Relaxed structures: ZrSiO4

The outermost plane of O on both faces of a (001) film of ZrSiO4 was replaced by S or Se. The film has 30 atoms in its cell. They relaxed, at the in-plane lattice that an earlier step gave it.

A (001) film of ZrSiO4, about 13 Å thick, relaxed in PBEsol:
30
Lattice="4.7343 0 0 0 4.7343 0 0 0 25.1052" pbc="T T F"
O 1.156 1.425 6.473
O 3.579 3.31 6.473
Si 0 2.367 7.197
Zr 2.367 0 7.371
O 3.921 1.184 8.071
O 0.814 3.55 8.071
O 1.6 1.124 9.145
O 3.135 3.611 9.145
Zr 0 0 9.929
Si 2.367 2.367 9.929
O 3.6 1.609 10.742
O 1.134 3.125 10.742
O 1.134 0.754 11.74
O 3.6 3.98 11.74
Si 2.367 0 12.553
Zr 0 2.367 12.553
O 3.121 1.233 13.365
O 1.613 3.502 13.365
O 0.758 1.233 14.364
O 3.976 3.502 14.364
Si 0 0 15.176
Zr 2.367 2.367 15.177
O 3.491 0.767 15.961
O 1.244 3.967 15.961
O 1.183 1.553 17.034
O 3.552 3.181 17.034
Zr 2.367 0 17.735
Si 0 2.367 17.908
O 3.792 1.212 18.632
O 0.942 3.523 18.632

A (001) film of ZrSiO4, about 13 Å thick, with S for the outermost O, relaxed in PBEsol:
30
Lattice="4.7343 0 0 0 4.7343 0 0 0 25.1609" pbc="T T F"
S 1.202 1.286 5.775
S 3.532 3.448 5.775
Si 0 2.367 7.129
Zr 2.367 0 7.448
O 3.962 1.217 8.081
O 0.773 3.517 8.081
O 1.593 1.146 9.175
O 3.141 3.588 9.175
Zr 0 0 9.947
Si 2.367 2.367 9.977
O 3.598 1.597 10.778
O 1.136 3.137 10.778
O 1.139 0.759 11.763
O 3.596 3.975 11.763
Si 2.367 0 12.58
Zr 0 2.367 12.58
O 3.126 1.229 13.397
O 1.608 3.506 13.397
O 0.77 1.231 14.383
O 3.964 3.503 14.383
Si 0 0 15.183
Zr 2.367 2.367 15.214
O 3.514 0.774 15.986
O 1.221 3.961 15.986
O 1.15 1.594 17.08
O 3.584 3.14 17.08
Zr 2.367 0 17.713
Si 0 2.367 18.032
S 3.653 1.165 19.386
S 1.081 3.569 19.386

A (001) film of ZrSiO4, about 13 Å thick, with Se for the outermost O, relaxed in PBEsol:
30
Lattice="4.7343 0 0 0 4.7343 0 0 0 25.1609" pbc="T T F"
Se 1.221 1.224 5.591
Se 3.514 3.51 5.591
Si 0 2.367 7.11
Zr 2.367 0 7.465
O 3.976 1.218 8.072
O 0.758 3.516 8.072
O 1.592 1.154 9.175
O 3.142 3.58 9.175
Zr 0 0 9.943
Si 2.367 2.367 9.985
O 3.599 1.594 10.78
O 1.136 3.141 10.78
O 1.14 0.761 11.762
O 3.594 3.973 11.762
Si 2.367 0 12.58
Zr 0 2.367 12.58
O 3.128 1.227 13.399
O 1.606 3.508 13.399
O 0.774 1.232 14.381
O 3.961 3.503 14.381
Si 0 0 15.176
Zr 2.367 2.367 15.218
O 3.521 0.775 15.986
O 1.213 3.96 15.986
O 1.149 1.609 17.089
O 3.585 3.125 17.089
Zr 2.367 0 17.696
Si 0 2.367 18.051
Se 3.591 1.147 19.57
Se 1.143 3.588 19.57
